Relaxed structures: LiH3N3C3O3Cl

In LiH3N3C3O3Cl, every O atom was replaced by S or Se. Each began in the structure of LiH3N3C3O3Cl, and the atoms and the lattice relaxed within its symmetry.

LiH3N3C3O3Cl (R3m), relaxed in PBEsol (VASP) (doubtful):
{"group": "R3m", "cell": {"a": 7.704, "c": 9.572}, "sites": [["C", "9b", 0.1051, 0.2103, 0.6051], ["Cl", "3a", 0, 0, 0.2514], ["H", "9b", 0.0248, 0.5124, 0.935], ["Li", "3a", 0, 0, 0.9992], ["N", "9b", 0.2007, 0.1003, 0.6048], ["O", "9b", 0.1975, 0.3949, 0.6053]]}

LiH3N3C3O3Cl (R3m), relaxed in LDA (GPAW):
{"group": "R3m", "cell": {"a": 7.629, "c": 8.987}, "sites": [["C", "9b", 0.1053, 0.2106, 0.6046], ["Cl", "3a", 0, 0, 0.2588], ["H", "9b", 0.0275, 0.5138, 0.9356], ["Li", "3a", 0, 0, 0.9973], ["N", "9b", 0.2012, 0.1006, 0.605], ["O", "9b", 0.1978, 0.3957, 0.603]]}

LiH3N3C3O3Cl (R3m), relaxed in r2SCAN (VASP):
{"group": "R3m", "cell": {"a": 7.716, "c": 9.353}, "sites": [["C", "9b", 0.1048, 0.2097, 0.605], ["Cl", "3a", 0, 0, 0.2534], ["H", "9b", 0.0214, 0.5107, 0.9356], ["Li", "3a", 0, 0, 0.9976], ["N", "9b", 0.2, 0.1, 0.605], ["O", "9b", 0.1967, 0.3934, 0.6045]]}

LiH3N3C3O3Cl (R3m), relaxed in PBEsol0 (VASP):
{"group": "R3m", "cell": {"a": 7.669, "c": 9.506}, "sites": [["C", "9b", 0.1047, 0.2095, 0.6051], ["Cl", "3a", 0, 0, 0.2515], ["H", "9b", 0.0228, 0.5114, 0.9352], ["Li", "3a", 0, 0, 0.9985], ["N", "9b", 0.2001, 0.1001, 0.6049], ["O", "9b", 0.1966, 0.3932, 0.6052]]}

LiH3N3C3O3Cl (R3m), relaxed in HSE06 (VASP):
{"group": "R3m", "cell": {"a": 7.716, "c": 9.883}, "sites": [["C", "9b", 0.1046, 0.2091, 0.606], ["Cl", "3a", 0, 0, 0.2435], ["H", "9b", 0.0204, 0.5102, 0.935], ["Li", "3a", 0, 0, 0.9991], ["N", "9b", 0.1994, 0.0997, 0.6058], ["O", "9b", 0.196, 0.3919, 0.606]]}

LiH3N3C3S3Cl (R3m), unstable to distortion according to a learned potential, relaxed in LDA (GPAW):
{"group": "R3m", "cell": {"a": 8.431, "c": 10.153}, "sites": [["C", "9b", 0.0949, 0.1898, 0.597], ["Cl", "3a", 0, 0, 0.2916], ["H", "9b", 0.1713, 0.3426, 0.2684], ["Li", "3a", 0, 0, 0.0775], ["N", "9b", 0.1813, 0.0906, 0.602], ["S", "9b", 0.2064, 0.4128, 0.5766]]}

LiH3N3C3S3Cl (R3m), unstable to distortion according to a learned potential, relaxed in r2SCAN (VASP):
{"group": "R3m", "cell": {"a": 8.675, "c": 10.515}, "sites": [["C", "9b", 0.0932, 0.1864, 0.5972], ["Cl", "3a", 0, 0, 0.2839], ["H", "9b", 0.1768, 0.3536, 0.2669], ["Li", "3a", 0, 0, 0.0757], ["N", "9b", 0.1769, 0.0885, 0.6007], ["S", "9b", 0.2019, 0.4037, 0.5823]]}

LiH3N3C3S3Cl (R3m), unstable to distortion according to a learned potential, relaxed in PBEsol0 (VASP):
{"group": "R3m", "cell": {"a": 8.568, "c": 10.593}, "sites": [["C", "9b", 0.0936, 0.1872, 0.5967], ["Cl", "3a", 0, 0, 0.285], ["H", "9b", 0.1752, 0.3504, 0.2668], ["Li", "3a", 0, 0, 0.0797], ["N", "9b", 0.1781, 0.0891, 0.6002], ["S", "9b", 0.2031, 0.4062, 0.5817]]}

LiH3N3C3S3Cl (R3m), unstable to distortion according to a learned potential, relaxed in HSE06 (VASP):
{"group": "R3m", "cell": {"a": 8.681, "c": 11.042}, "sites": [["C", "9b", 0.0928, 0.1857, 0.5975], ["Cl", "3a", 0, 0, 0.2757], ["H", "9b", 0.1773, 0.3546, 0.2666], ["Li", "3a", 0, 0, 0.0789], ["N", "9b", 0.1763, 0.0882, 0.6006], ["S", "9b", 0.2012, 0.4024, 0.5841]]}

LiH3N3C3Se3Cl (R3m), unstable to distortion according to a learned potential, relaxed in LDA (GPAW):
{"group": "R3m", "cell": {"a": 8.783, "c": 10.393}, "sites": [["C", "9b", 0.0908, 0.1817, 0.5957], ["Cl", "3a", 0, 0, 0.2983], ["H", "9b", 0.1781, 0.3563, 0.2671], ["Li", "3a", 0, 0, 0.091], ["N", "9b", 0.1738, 0.0869, 0.6005], ["Se", "9b", 0.2075, 0.4149, 0.5738]]}

LiH3N3C3Se3Cl (R3m), unstable to distortion according to a learned potential, relaxed in r2SCAN (VASP):
{"group": "R3m", "cell": {"a": 9.047, "c": 10.79}, "sites": [["C", "9b", 0.0891, 0.1782, 0.5952], ["Cl", "3a", 0, 0, 0.2938], ["H", "9b", 0.1835, 0.367, 0.2651], ["Li", "3a", 0, 0, 0.0934], ["N", "9b", 0.1695, 0.0847, 0.5983], ["Se", "9b", 0.2032, 0.4063, 0.5794]]}

LiH3N3C3Se3Cl (R3m), unstable to distortion according to a learned potential, relaxed in PBEsol0 (VASP):
{"group": "R3m", "cell": {"a": 8.937, "c": 10.795}, "sites": [["C", "9b", 0.0894, 0.1789, 0.5954], ["Cl", "3a", 0, 0, 0.2928], ["H", "9b", 0.182, 0.364, 0.2655], ["Li", "3a", 0, 0, 0.0931], ["N", "9b", 0.1706, 0.0853, 0.5987], ["Se", "9b", 0.2042, 0.4083, 0.5788]]}

LiH3N3C3Se3Cl (R3m), unstable to distortion according to a learned potential, relaxed in HSE06 (VASP):
{"group": "R3m", "cell": {"a": 9.06, "c": 11.279}, "sites": [["C", "9b", 0.0887, 0.1773, 0.5965], ["Cl", "3a", 0, 0, 0.2824], ["H", "9b", 0.1841, 0.3682, 0.2656], ["Li", "3a", 0, 0, 0.0914], ["N", "9b", 0.1687, 0.0843, 0.5995], ["Se", "9b", 0.2022, 0.4044, 0.5808]]}
